Relaxed structures: MnFe2Pt4Ni5

A uniaxial stress strained MnFe2Pt4Ni5 along [001]. Positive strain is tensile. The atoms and the rest of the lattice relaxed, so that the only stress is the imposed one.

MnFe2Pt4Ni5 (P4mm), -3% uniaxial strain along [001], spin-polarized, relaxed in PBEsol (VASP):
{"group": "P4mm", "cell": {"a": 3.797, "c": 10.285}, "sites": [["Fe", "1a", 0, 0, 0.6478], ["Fe", "1a", 0, 0, 0.9992], ["Mn", "1a", 0, 0, 0.3511], ["Ni", "1b", 0.5, 0.5, 0.3493], ["Ni", "1b", 0.5, 0.5, 0.6518], ["Ni", "1b", 0.5, 0.5, 0.9986], ["Ni", "2c", 0, 0.5, 0.504], ["Pt", "2c", 0, 0.5, 0.1728], ["Pt", "2c", 0, 0.5, 0.8242]]}

MnFe2Pt4Ni5 (P4mm), -1.5% uniaxial strain along [001], spin-polarized, relaxed in PBEsol (VASP):
{"group": "P4mm", "cell": {"a": 3.775, "c": 10.444}, "sites": [["Fe", "1a", 0, 0, 0.6483], ["Fe", "1a", 0, 0, 0.9992], ["Mn", "1a", 0, 0, 0.3506], ["Ni", "1b", 0.5, 0.5, 0.3485], ["Ni", "1b", 0.5, 0.5, 0.6526], ["Ni", "1b", 0.5, 0.5, 0.9986], ["Ni", "2c", 0, 0.5, 0.504], ["Pt", "2c", 0, 0.5, 0.1725], ["Pt", "2c", 0, 0.5, 0.8246]]}

MnFe2Pt4Ni5 (P4mm), +1.5% uniaxial strain along [001], spin-polarized, relaxed in PBEsol (VASP):
{"group": "P4mm", "cell": {"a": 3.736, "c": 10.762}, "sites": [["Fe", "1a", 0, 0, 0.6494], ["Fe", "1a", 0, 0, 0.9994], ["Mn", "1a", 0, 0, 0.3494], ["Ni", "1b", 0.5, 0.5, 0.3471], ["Ni", "1b", 0.5, 0.5, 0.6542], ["Ni", "1b", 0.5, 0.5, 0.9985], ["Ni", "2c", 0, 0.5, 0.5039], ["Pt", "2c", 0, 0.5, 0.1718], ["Pt", "2c", 0, 0.5, 0.8252]]}

MnFe2Pt4Ni5 (P4mm), +3% uniaxial strain along [001], spin-polarized, relaxed in PBEsol (VASP):
{"group": "P4mm", "cell": {"a": 3.719, "c": 10.921}, "sites": [["Fe", "1a", 0, 0, 0.65], ["Fe", "1a", 0, 0, 0.9994], ["Mn", "1a", 0, 0, 0.3488], ["Ni", "1b", 0.5, 0.5, 0.3465], ["Ni", "1b", 0.5, 0.5, 0.6549], ["Ni", "1b", 0.5, 0.5, 0.9985], ["Ni", "2c", 0, 0.5, 0.5039], ["Pt", "2c", 0, 0.5, 0.1714], ["Pt", "2c", 0, 0.5, 0.8256]]}

MnFe2Pt4Ni5 (P4mm), +3% uniaxial strain along [001], other dimensions held, spin-polarized, relaxed in PBEsol (VASP):
{"group": "P4mm", "cell": {"a": 3.755, "c": 10.921}, "sites": [["Fe", "1a", 0, 0, 0.6502], ["Fe", "1a", 0, 0, 0.9993], ["Mn", "1a", 0, 0, 0.3486], ["Ni", "1b", 0.5, 0.5, 0.3463], ["Ni", "1b", 0.5, 0.5, 0.6551], ["Ni", "1b", 0.5, 0.5, 0.9984], ["Ni", "2c", 0, 0.5, 0.5042], ["Pt", "2c", 0, 0.5, 0.1712], ["Pt", "2c", 0, 0.5, 0.8256]]}
